Relaxed structures: CuNiGe3O8

Biaxial strain was applied to CuNiGe3O8 in the (100) plane. Positive strain is tensile. Indices refer to the conventional cell of the ordered crystal (Cm). The atoms and the rest of the lattice relaxed, so that the only stress is the imposed one.

CuNiGe3O8 (Cm), spin-polarized, relaxed in BEEF-vdW (VASP):
{"group": "Cm", "cell": {"a": 9.881, "b": 5.756, "c": 5.027, "beta": 99.65}, "sites": [["Cu", "2a", 0.2819, 0, 0.9387], ["Ge", "2a", 0.4981, 0.5, 0.9985], ["Ge", "4b", 0.0006, 0.2602, 0.4968], ["Ni", "2a", 0.2094, 0.5, 0.0717], ["O", "2a", 0.0974, 0, 0.3576], ["O", "2a", 0.109, 0.5, 0.3857], ["O", "2a", 0.3994, 0, 0.6103], ["O", "2a", 0.4027, 0.5, 0.6406], ["O", "4b", 0.1163, 0.2259, 0.8627], ["O", "4b", 0.3842, 0.2723, 0.1389]]}

CuNiGe3O8 (Cm), spin-polarized, relaxed in HISS (our DFT code):
{"group": "Cm", "cell": {"a": 9.689, "b": 5.629, "c": 4.882, "beta": 100.1}, "sites": [["Cu", "2a", 0.2825, 0, 0.9349], ["Ge", "2a", 0.4987, 0.5, 0.9986], ["Ge", "4b", 0.0005, 0.2601, 0.4985], ["Ni", "2a", 0.2103, 0.5, 0.0762], ["O", "2a", 0.0957, 0, 0.3591], ["O", "2a", 0.1067, 0.5, 0.3881], ["O", "2a", 0.3989, 0, 0.6094], ["O", "2a", 0.4035, 0.5, 0.6385], ["O", "4b", 0.1156, 0.224, 0.8619], ["O", "4b", 0.3857, 0.2716, 0.1372]]}

CuNiGe3O8 (Cm), -0.75% biaxial strain in the (100) plane, spin-polarized, relaxed in HSE06 (our DFT code):
{"group": "Cm", "cell": {"a": 9.796, "b": 5.615, "c": 4.879, "beta": 100.1}, "sites": [["Cu", "2a", 0.2195, 0.5, 0.0649], ["Ge", "2a", 0.0015, 0, 0.0017], ["Ge", "4b", 0.4994, 0.2396, 0.5019], ["Ni", "2a", 0.2882, 0, 0.9228], ["O", "2a", 0.0971, 0, 0.3627], ["O", "2a", 0.1014, 0.5, 0.3904], ["O", "2a", 0.3924, 0, 0.612], ["O", "2a", 0.4035, 0.5, 0.6403], ["O", "4b", 0.1148, 0.2291, 0.8639], ["O", "4b", 0.3841, 0.2749, 0.1368]]}

CuNiGe3O8 (Cm), -0.75% biaxial strain in the (100) plane, spin-polarized, relaxed in PBEsol (our DFT code):
{"group": "Cm", "cell": {"a": 9.691, "b": 5.626, "c": 4.914, "beta": 99.13}, "sites": [["Cu", "2a", 0.281, 0, 0.9379], ["Ge", "2a", 0.4985, 0.5, 0.9995], ["Ge", "4b", 0.0005, 0.2599, 0.4973], ["Ni", "2a", 0.2114, 0.5, 0.0666], ["O", "2a", 0.0995, 0, 0.3584], ["O", "2a", 0.1098, 0.5, 0.3812], ["O", "2a", 0.398, 0, 0.6159], ["O", "2a", 0.4005, 0.5, 0.6416], ["O", "4b", 0.1176, 0.2276, 0.8622], ["O", "4b", 0.3826, 0.2709, 0.1401]]}

CuNiGe3O8 (Cm), -0.75% biaxial strain in the (100) plane, spin-polarized, relaxed in r2SCAN (our DFT code):
{"group": "Cm", "cell": {"a": 9.741, "b": 5.619, "c": 4.889, "beta": 99.58}, "sites": [["Cu", "2a", 0.2194, 0.5, 0.0627], ["Ge", "2a", 0.0015, 0, 0.0015], ["Ge", "4b", 0.4995, 0.2395, 0.5021], ["Ni", "2a", 0.288, 0, 0.9277], ["O", "2a", 0.0986, 0, 0.3605], ["O", "2a", 0.1018, 0.5, 0.3875], ["O", "2a", 0.3913, 0, 0.6144], ["O", "2a", 0.4023, 0.5, 0.6414], ["O", "4b", 0.1156, 0.2296, 0.862], ["O", "4b", 0.3836, 0.274, 0.1381]]}

CuNiGe3O8 (Cm), -0.75% biaxial strain in the (100) plane, spin-polarized, relaxed in r2SCAN+rVV10 (our DFT code):
{"group": "Cm", "cell": {"a": 9.681, "b": 5.61, "c": 4.877, "beta": 99.41}, "sites": [["Cu", "2a", 0.281, 0, 0.9374], ["Ge", "2a", 0.4986, 0.5, 0.9987], ["Ge", "4b", 0.0005, 0.2604, 0.498], ["Ni", "2a", 0.2122, 0.5, 0.0709], ["O", "2a", 0.0987, 0, 0.3586], ["O", "2a", 0.1094, 0.5, 0.3856], ["O", "2a", 0.3973, 0, 0.6127], ["O", "2a", 0.4003, 0.5, 0.64], ["O", "4b", 0.1165, 0.2263, 0.8611], ["O", "4b", 0.3843, 0.2701, 0.1388]]}

CuNiGe3O8 (Cm), -0.75% biaxial strain in the (100) plane, spin-polarized, relaxed in HISS (our DFT code):
{"group": "Cm", "cell": {"a": 9.742, "b": 5.587, "c": 4.845, "beta": 100.19}, "sites": [["Cu", "2a", 0.2187, 0.5, 0.0665], ["Ge", "2a", 0.0014, 0, 0.0015], ["Ge", "4b", 0.4994, 0.2396, 0.5015], ["Ni", "2a", 0.2886, 0, 0.9221], ["O", "2a", 0.0965, 0, 0.3628], ["O", "2a", 0.1012, 0.5, 0.3905], ["O", "2a", 0.3932, 0, 0.6115], ["O", "2a", 0.4042, 0.5, 0.6399], ["O", "4b", 0.1141, 0.229, 0.8639], ["O", "4b", 0.3846, 0.2754, 0.1372]]}

CuNiGe3O8 (Cm), -1.5% biaxial strain in the (100) plane, spin-polarized, relaxed in HSE06 (our DFT code):
{"group": "Cm", "cell": {"a": 9.849, "b": 5.573, "c": 4.843, "beta": 100.19}, "sites": [["Cu", "2a", 0.2206, 0.5, 0.0666], ["Ge", "2a", 0.0015, 0, 0.0018], ["Ge", "4b", 0.4994, 0.2393, 0.5019], ["Ni", "2a", 0.287, 0, 0.921], ["O", "2a", 0.0972, 0, 0.364], ["O", "2a", 0.1015, 0.5, 0.3902], ["O", "2a", 0.3923, 0, 0.6116], ["O", "2a", 0.4033, 0.5, 0.6393], ["O", "4b", 0.1146, 0.2297, 0.865], ["O", "4b", 0.3843, 0.2743, 0.1359]]}

CuNiGe3O8 (Cm), -1.5% biaxial strain in the (100) plane, spin-polarized, relaxed in PBEsol (our DFT code):
{"group": "Cm", "cell": {"a": 9.751, "b": 5.583, "c": 4.877, "beta": 99.21}, "sites": [["Cu", "2a", 0.2203, 0.5, 0.0639], ["Ge", "2a", 0.0016, 0, 0.0006], ["Ge", "4b", 0.4995, 0.2398, 0.5027], ["Ni", "2a", 0.2875, 0, 0.9318], ["O", "2a", 0.0995, 0, 0.3596], ["O", "2a", 0.102, 0.5, 0.3837], ["O", "2a", 0.39, 0, 0.6183], ["O", "2a", 0.4004, 0.5, 0.6408], ["O", "4b", 0.1172, 0.2297, 0.8609], ["O", "4b", 0.3826, 0.2719, 0.137]]}

CuNiGe3O8 (Cm), -1.5% biaxial strain in the (100) plane, spin-polarized, relaxed in r2SCAN (our DFT code):
{"group": "Cm", "cell": {"a": 9.798, "b": 5.577, "c": 4.852, "beta": 99.67}, "sites": [["Cu", "2a", 0.2206, 0.5, 0.0644], ["Ge", "2a", 0.0015, 0, 0.0015], ["Ge", "4b", 0.4995, 0.2392, 0.5021], ["Ni", "2a", 0.2868, 0, 0.926], ["O", "2a", 0.0986, 0, 0.3618], ["O", "2a", 0.1019, 0.5, 0.3872], ["O", "2a", 0.3911, 0, 0.6139], ["O", "2a", 0.4022, 0.5, 0.6405], ["O", "4b", 0.1154, 0.2302, 0.863], ["O", "4b", 0.3838, 0.2734, 0.1372]]}

CuNiGe3O8 (Cm), -1.5% biaxial strain in the (100) plane, spin-polarized, relaxed in BEEF-vdW (VASP):
{"group": "Cm", "cell": {"a": 9.984, "b": 5.672, "c": 4.956, "beta": 99.8}, "sites": [["Cu", "2a", 0.2202, 0.5, 0.0646], ["Ge", "2a", 0.0019, 0, 0.0015], ["Ge", "4b", 0.4995, 0.2393, 0.5032], ["Ni", "2a", 0.2887, 0, 0.9255], ["O", "2a", 0.0974, 0, 0.3616], ["O", "2a", 0.1008, 0.5, 0.3891], ["O", "2a", 0.3908, 0, 0.6132], ["O", "2a", 0.4024, 0.5, 0.6407], ["O", "4b", 0.1153, 0.2288, 0.8629], ["O", "4b", 0.3841, 0.2731, 0.1359]]}

CuNiGe3O8 (Cm), -1.5% biaxial strain in the (100) plane, spin-polarized, relaxed in r2SCAN+rVV10 (our DFT code):
{"group": "Cm", "cell": {"a": 9.74, "b": 5.568, "c": 4.841, "beta": 99.51}, "sites": [["Cu", "2a", 0.2203, 0.5, 0.0644], ["Ge", "2a", 0.0014, 0, 0.0013], ["Ge", "4b", 0.4995, 0.2393, 0.502], ["Ni", "2a", 0.2866, 0, 0.9273], ["O", "2a", 0.0997, 0, 0.3613], ["O", "2a", 0.1028, 0.5, 0.387], ["O", "2a", 0.3905, 0, 0.6139], ["O", "2a", 0.4012, 0.5, 0.6404], ["O", "4b", 0.1155, 0.2306, 0.8623], ["O", "4b", 0.3837, 0.2731, 0.1379]]}

CuNiGe3O8 (Cm), -1.5% biaxial strain in the (100) plane, spin-polarized, relaxed in HISS (our DFT code):
{"group": "Cm", "cell": {"a": 9.797, "b": 5.545, "c": 4.808, "beta": 100.3}, "sites": [["Cu", "2a", 0.2199, 0.5, 0.0682], ["Ge", "2a", 0.0014, 0, 0.0016], ["Ge", "4b", 0.4994, 0.2393, 0.5015], ["Ni", "2a", 0.2873, 0, 0.92], ["O", "2a", 0.0967, 0, 0.3641], ["O", "2a", 0.1014, 0.5, 0.3904], ["O", "2a", 0.3931, 0, 0.6111], ["O", "2a", 0.404, 0.5, 0.6389], ["O", "4b", 0.1139, 0.2296, 0.8651], ["O", "4b", 0.3847, 0.2747, 0.1362]]}

CuNiGe3O8 (Cm), -2.25% biaxial strain in the (100) plane, spin-polarized, relaxed in HSE06 (our DFT code):
{"group": "Cm", "cell": {"a": 9.904, "b": 5.53, "c": 4.806, "beta": 100.31}, "sites": [["Cu", "2a", 0.2218, 0.5, 0.0684], ["Ge", "2a", 0.0016, 0, 0.0019], ["Ge", "4b", 0.4994, 0.239, 0.5019], ["Ni", "2a", 0.2858, 0, 0.9189], ["O", "2a", 0.0973, 0, 0.3654], ["O", "2a", 0.1016, 0.5, 0.39], ["O", "2a", 0.3922, 0, 0.6112], ["O", "2a", 0.4032, 0.5, 0.6382], ["O", "4b", 0.1145, 0.2303, 0.8662], ["O", "4b", 0.3844, 0.2736, 0.1349]]}

CuNiGe3O8 (Cm), -2.25% biaxial strain in the (100) plane, spin-polarized, relaxed in PBEsol (our DFT code):
{"group": "Cm", "cell": {"a": 9.813, "b": 5.541, "c": 4.84, "beta": 99.31}, "sites": [["Cu", "2a", 0.2217, 0.5, 0.0658], ["Ge", "2a", 0.0017, 0, 0.0006], ["Ge", "4b", 0.4995, 0.2395, 0.5027], ["Ni", "2a", 0.2864, 0, 0.9301], ["O", "2a", 0.0996, 0, 0.3609], ["O", "2a", 0.102, 0.5, 0.3832], ["O", "2a", 0.3899, 0, 0.6178], ["O", "2a", 0.4003, 0.5, 0.6398], ["O", "4b", 0.1169, 0.2304, 0.862], ["O", "4b", 0.3828, 0.2713, 0.1361]]}

CuNiGe3O8 (Cm), -2.25% biaxial strain in the (100) plane, spin-polarized, relaxed in r2SCAN (our DFT code):
{"group": "Cm", "cell": {"a": 9.856, "b": 5.534, "c": 4.815, "beta": 99.78}, "sites": [["Cu", "2a", 0.2218, 0.5, 0.0662], ["Ge", "2a", 0.0016, 0, 0.0016], ["Ge", "4b", 0.4994, 0.2389, 0.5021], ["Ni", "2a", 0.2857, 0, 0.9241], ["O", "2a", 0.0986, 0, 0.3631], ["O", "2a", 0.1019, 0.5, 0.3869], ["O", "2a", 0.391, 0, 0.6135], ["O", "2a", 0.4021, 0.5, 0.6394], ["O", "4b", 0.1151, 0.2309, 0.8642], ["O", "4b", 0.384, 0.2728, 0.1362]]}

CuNiGe3O8 (Cm), -2.25% biaxial strain in the (100) plane, spin-polarized, relaxed in BEEF-vdW (VASP):
{"group": "Cm", "cell": {"a": 10.04, "b": 5.629, "c": 4.918, "beta": 99.91}, "sites": [["Cu", "2a", 0.2214, 0.5, 0.0667], ["Ge", "2a", 0.002, 0, 0.0016], ["Ge", "4b", 0.4995, 0.2391, 0.5032], ["Ni", "2a", 0.2876, 0, 0.9235], ["O", "2a", 0.0974, 0, 0.3629], ["O", "2a", 0.1008, 0.5, 0.3887], ["O", "2a", 0.3907, 0, 0.6126], ["O", "2a", 0.4023, 0.5, 0.6396], ["O", "4b", 0.1151, 0.2295, 0.864], ["O", "4b", 0.3843, 0.2725, 0.135]]}

CuNiGe3O8 (Cm), -2.25% biaxial strain in the (100) plane, spin-polarized, relaxed in r2SCAN+rVV10 (our DFT code):
{"group": "Cm", "cell": {"a": 9.8, "b": 5.525, "c": 4.804, "beta": 99.62}, "sites": [["Cu", "2a", 0.2216, 0.5, 0.0663], ["Ge", "2a", 0.0015, 0, 0.0014], ["Ge", "4b", 0.4995, 0.239, 0.502], ["Ni", "2a", 0.2854, 0, 0.9253], ["O", "2a", 0.0997, 0, 0.3627], ["O", "2a", 0.1028, 0.5, 0.3867], ["O", "2a", 0.3903, 0, 0.6134], ["O", "2a", 0.4012, 0.5, 0.6394], ["O", "4b", 0.1153, 0.2313, 0.8635], ["O", "4b", 0.384, 0.2725, 0.1368]]}

CuNiGe3O8 (Cm), -2.25% biaxial strain in the (100) plane, spin-polarized, relaxed in HISS (our DFT code):
{"group": "Cm", "cell": {"a": 9.852, "b": 5.502, "c": 4.772, "beta": 100.43}, "sites": [["Cu", "2a", 0.2211, 0.5, 0.0701], ["Ge", "2a", 0.0014, 0, 0.0017], ["Ge", "4b", 0.4994, 0.239, 0.5016], ["Ni", "2a", 0.2861, 0, 0.9178], ["O", "2a", 0.0968, 0, 0.3656], ["O", "2a", 0.1015, 0.5, 0.3903], ["O", "2a", 0.393, 0, 0.6108], ["O", "2a", 0.4038, 0.5, 0.6377], ["O", "4b", 0.1138, 0.2303, 0.8664], ["O", "4b", 0.3849, 0.274, 0.1351]]}

CuNiGe3O8 (Cm), -2.25% biaxial strain in the (100) plane, other dimensions held, spin-polarized, relaxed in HSE06 (our DFT code):
{"group": "Cm", "cell": {"a": 9.737, "b": 5.53, "c": 4.806, "beta": 99.8}, "sites": [["Cu", "2a", 0.2204, 0.5, 0.067], ["Ge", "2a", 0.0013, 0, 0.0014], ["Ge", "4b", 0.4995, 0.2394, 0.5016], ["Ni", "2a", 0.2862, 0, 0.9232], ["O", "2a", 0.0993, 0, 0.363], ["O", "2a", 0.1033, 0.5, 0.3896], ["O", "2a", 0.3909, 0, 0.6115], ["O", "2a", 0.4016, 0.5, 0.6393], ["O", "4b", 0.1148, 0.2306, 0.8636], ["O", "4b", 0.3842, 0.2733, 0.1372]]}

CuNiGe3O8 (Cm), -2.25% biaxial strain in the (100) plane, other dimensions held, spin-polarized, relaxed in PBEsol (our DFT code):
{"group": "Cm", "cell": {"a": 9.624, "b": 5.541, "c": 4.841, "beta": 98.82}, "sites": [["Cu", "2a", 0.2199, 0.5, 0.064], ["Ge", "2a", 0.0015, 0, 0.0002], ["Ge", "4b", 0.4995, 0.2399, 0.5023], ["Ni", "2a", 0.2869, 0, 0.9343], ["O", "2a", 0.1019, 0, 0.3585], ["O", "2a", 0.104, 0.5, 0.3835], ["O", "2a", 0.3884, 0, 0.618], ["O", "2a", 0.3983, 0.5, 0.6409], ["O", "4b", 0.1174, 0.2307, 0.8592], ["O", "4b", 0.3826, 0.271, 0.1388]]}

CuNiGe3O8 (Cm), -2.25% biaxial strain in the (100) plane, other dimensions held, spin-polarized, relaxed in r2SCAN (our DFT code):
{"group": "Cm", "cell": {"a": 9.68, "b": 5.534, "c": 4.816, "beta": 99.31}, "sites": [["Cu", "2a", 0.2204, 0.5, 0.0644], ["Ge", "2a", 0.0014, 0, 0.0012], ["Ge", "4b", 0.4995, 0.2394, 0.5018], ["Ni", "2a", 0.2862, 0, 0.9283], ["O", "2a", 0.1007, 0, 0.3609], ["O", "2a", 0.1037, 0.5, 0.3868], ["O", "2a", 0.3897, 0, 0.6138], ["O", "2a", 0.4003, 0.5, 0.6405], ["O", "4b", 0.1156, 0.2312, 0.8616], ["O", "4b", 0.3837, 0.2725, 0.1386]]}

CuNiGe3O8 (Cm), -2.25% biaxial strain in the (100) plane, other dimensions held, spin-polarized, relaxed in BEEF-vdW (VASP) (doubtful):
{"group": "Cm", "cell": {"a": 9.864, "b": 5.629, "c": 4.918, "beta": 99.4}, "sites": [["Cu", "2a", 0.2169, 0.5, 0.0668], ["Ge", "2a", 0.0001, 0, 0.0003], ["Ge", "4b", 0.4997, 0.2397, 0.5017], ["Ni", "2a", 0.287, 0, 0.9279], ["O", "2a", 0.0992, 0, 0.3593], ["O", "2a", 0.1036, 0.5, 0.3915], ["O", "2a", 0.3908, 0, 0.6156], ["O", "2a", 0.4003, 0.5, 0.6393], ["O", "4b", 0.1173, 0.2267, 0.8614], ["O", "4b", 0.3841, 0.2706, 0.1365]]}

CuNiGe3O8 (Cm), -2.25% biaxial strain in the (100) plane, other dimensions held, spin-polarized, relaxed in r2SCAN+rVV10 (our DFT code):
{"group": "Cm", "cell": {"a": 9.618, "b": 5.525, "c": 4.804, "beta": 99.12}, "sites": [["Cu", "2a", 0.2201, 0.5, 0.0638], ["Ge", "2a", 0.0013, 0, 0.001], ["Ge", "4b", 0.4995, 0.2394, 0.5017], ["Ni", "2a", 0.286, 0, 0.93], ["O", "2a", 0.1019, 0, 0.3603], ["O", "2a", 0.1046, 0.5, 0.3867], ["O", "2a", 0.3889, 0, 0.6138], ["O", "2a", 0.3993, 0.5, 0.6406], ["O", "4b", 0.1157, 0.2315, 0.8607], ["O", "4b", 0.3836, 0.2722, 0.1394]]}

CuNiGe3O8 (Cm), -2.25% biaxial strain in the (100) plane, other dimensions held, spin-polarized, relaxed in HISS (our DFT code):
{"group": "Cm", "cell": {"a": 9.683, "b": 5.502, "c": 4.772, "beta": 99.9}, "sites": [["Cu", "2a", 0.2198, 0.5, 0.0682], ["Ge", "2a", 0.0012, 0, 0.0013], ["Ge", "4b", 0.4995, 0.2394, 0.5013], ["Ni", "2a", 0.2865, 0, 0.9224], ["O", "2a", 0.0987, 0, 0.3633], ["O", "2a", 0.1031, 0.5, 0.3898], ["O", "2a", 0.3917, 0, 0.6112], ["O", "2a", 0.4022, 0.5, 0.639], ["O", "4b", 0.1142, 0.2305, 0.8637], ["O", "4b", 0.3846, 0.2738, 0.1375]]}
